Relaxed structures: FeN

Films of FeN with (110) faces were cut to different thicknesses. Each has the bulk's composition, and bare surfaces. The in-plane lattice was held at the bulk's, and all atoms relaxed.

FeN (F-43m), relaxed in PBE (GPAW) (doubtful):
{"group": "F-43m", "cell": {"a": 4.25}, "sites": [["Fe", "4a", 0, 0, 0], ["N", "4c", 0.25, 0.25, 0.25]]}

FeN (F-43m), relaxed in revPBE (SIESTA) (doubtful):
{"group": "F-43m", "cell": {"a": 4.259}, "sites": [["Fe", "4a", 0, 0, 0], ["N", "4c", 0.25, 0.25, 0.25]]}

The (110) surface of FeN (F-43m), 6.0 Å film, relaxed in PBE (GPAW) (doubtful):
8
Lattice="4.25 0 0 0 3.0052 0 0 0 17.4905" pbc="T T F"
N 3.141 0 6.444
Fe 2.304 1.503 6.784
Fe 4.183 0 7.962
N 0.997 1.503 8.012
N 3.122 0 9.479
Fe 2.058 1.503 9.529
Fe 0.179 0 10.707
N 1.016 1.503 11.046

The (110) surface of FeN (F-43m), 6.0 Å film, relaxed in revPBE (SIESTA) (doubtful):
8
Lattice="4.2584 0 0 0 3.0111 0 0 0 17.4905" pbc="T T F"
N 3.142 0 6.446
Fe 2.317 1.506 6.794
Fe 4.189 0 7.965
N 0.998 1.506 8.01
N 3.127 0 9.48
Fe 2.06 1.506 9.526
Fe 0.187 0 10.696
N 1.013 1.506 11.045

The (110) surface of FeN (F-43m), 7.5 Å film, relaxed in PBE (GPAW) (doubtful):
10
Lattice="4.25 0 0 0 3.0052 0 0 0 18.9873" pbc="T T F"
N 3.165 0 6.418
Fe 2.343 1.503 6.824
Fe 4.176 0 7.958
N 0.979 1.503 8.003
N 3.148 0 9.494
Fe 2.089 1.503 9.494
Fe 4.176 0 11.029
N 0.979 1.503 10.984
Fe 2.343 1.503 12.163
N 3.165 0 12.569

The (110) surface of FeN (F-43m), 7.5 Å film, relaxed in revPBE (SIESTA) (doubtful):
10
Lattice="4.2584 0 0 0 3.0111 0 0 0 18.9873" pbc="T T F"
N 3.166 0 6.424
Fe 2.348 1.506 6.834
Fe 4.185 0 7.96
N 0.979 1.506 8.008
N 3.155 0 9.494
Fe 2.104 1.506 9.494
Fe 4.185 0 11.028
N 0.979 1.506 10.979
Fe 2.348 1.506 12.153
N 3.166 0 12.563

The (110) surface of FeN (F-43m), 9.0 Å film, relaxed in PBE (GPAW) (doubtful):
12
Lattice="4.25 0 0 0 3.0052 0 0 0 20.4841" pbc="T T F"
N 3.165 0 6.417
Fe 2.338 1.503 6.822
Fe 4.18 0 7.947
N 0.986 1.503 8.017
N 3.16 0 9.482
Fe 2.11 1.503 9.484
Fe 4.235 0 11
N 1.035 1.503 11.002
N 3.111 0 12.467
Fe 2.055 1.503 12.538
Fe 0.213 0 13.662
N 1.04 1.503 14.067

The (110) surface of FeN (F-43m), 9.0 Å film, relaxed in revPBE (SIESTA) (doubtful):
12
Lattice="4.2584 0 0 0 3.0111 0 0 0 20.4841" pbc="T T F"
N 3.17 0 6.422
Fe 2.349 1.506 6.829
Fe 4.189 0 7.953
N 0.987 1.506 8.016
N 3.16 0 9.485
Fe 2.114 1.506 9.484
Fe 4.243 0 11.001
N 1.031 1.506 10.999
N 3.117 0 12.468
Fe 2.059 1.506 12.531
Fe 0.219 0 13.655
N 1.041 1.506 14.062

The (110) surface of FeN (F-43m), 10.5 Å film, relaxed in PBE (GPAW) (doubtful):
14
Lattice="4.25 0 0 0 3.0052 0 0 0 21.981" pbc="T T F"
N 3.163 0 6.409
Fe 2.342 1.503 6.814
Fe 4.187 0 7.942
N 0.987 1.503 8.008
N 3.169 0 9.487
Fe 2.109 1.503 9.476
Fe 4.231 0 10.99
N 1.045 1.503 10.99
N 3.169 0 12.494
Fe 2.109 1.503 12.505
Fe 4.187 0 14.039
N 0.987 1.503 13.972
Fe 2.342 1.503 15.167
N 3.163 0 15.572

The (110) surface of FeN (F-43m), 10.5 Å film, relaxed in revPBE (SIESTA) (doubtful):
14
Lattice="4.2584 0 0 0 3.0111 0 0 0 21.981" pbc="T T F"
N 3.168 0 6.412
Fe 2.353 1.506 6.816
Fe 4.193 0 7.952
N 0.99 1.506 8.006
N 3.17 0 9.493
Fe 2.111 1.506 9.474
Fe 4.243 0 10.99
N 1.048 1.506 10.99
N 3.17 0 12.488
Fe 2.111 1.506 12.507
Fe 4.193 0 14.029
N 0.99 1.506 13.975
Fe 2.353 1.506 15.165
N 3.168 0 15.569
